Computed properties of Sn3PtSe8 (P-3m1)

The starting structure is that of SnSe2 (P-3m1), with 1/4 of the Sn replaced by Pt in one ordered arrangement.

Method
VASP relaxed the cell in rev-vdW-DF2, with PBE PAW potentials (Se, Sn_d, Pt), a 450 eV cutoff, Gaussian smearing of 0.02 eV.

Computing times, on virtual CPUs of a shared server
Method | k-points | One run
rev-vdW-DF2 (VASP) | 8×8×1 | not given
r2SCAN (GPAW) | 8×8×1 | 12 min on 8 CPUs
One run is the wall time to compute the 12-atom cell from scratch, at fixed geometry with those k-points, plus any analysis of its bands, orbitals and charges, which differs between methods.

Structure
The crystal is trigonal (P-3m1). Its primitive cell in POSCAR format:
Sn3PtSe8
1.0
1.9238 -3.3321 0
1.9238 3.3321 0
0 0 23.1025
Se Sn Pt
8 3 1
Direct
0.3333 0.6667 0.1651
0.6667 0.3333 0.0543
0.3333 0.6667 0.4303
0.6667 0.3333 0.3047
0.3333 0.6667 0.6953
0.6667 0.3333 0.5697
0.3333 0.6667 0.9457
0.6667 0.3333 0.8349
0 0 0.2352
0 0 0.5
0 0 0.7648
0 0 0

Sn has 6 Se at 2.74 to 2.75 Å; Pt has 6 Se at 2.55 Å.

Properties
Method | Formation energy (eV/atom) | Volume per atom (Å³)
rev-vdW-DF2 | −0.346 | 24.68

It has no band gap in rev-vdW-DF2.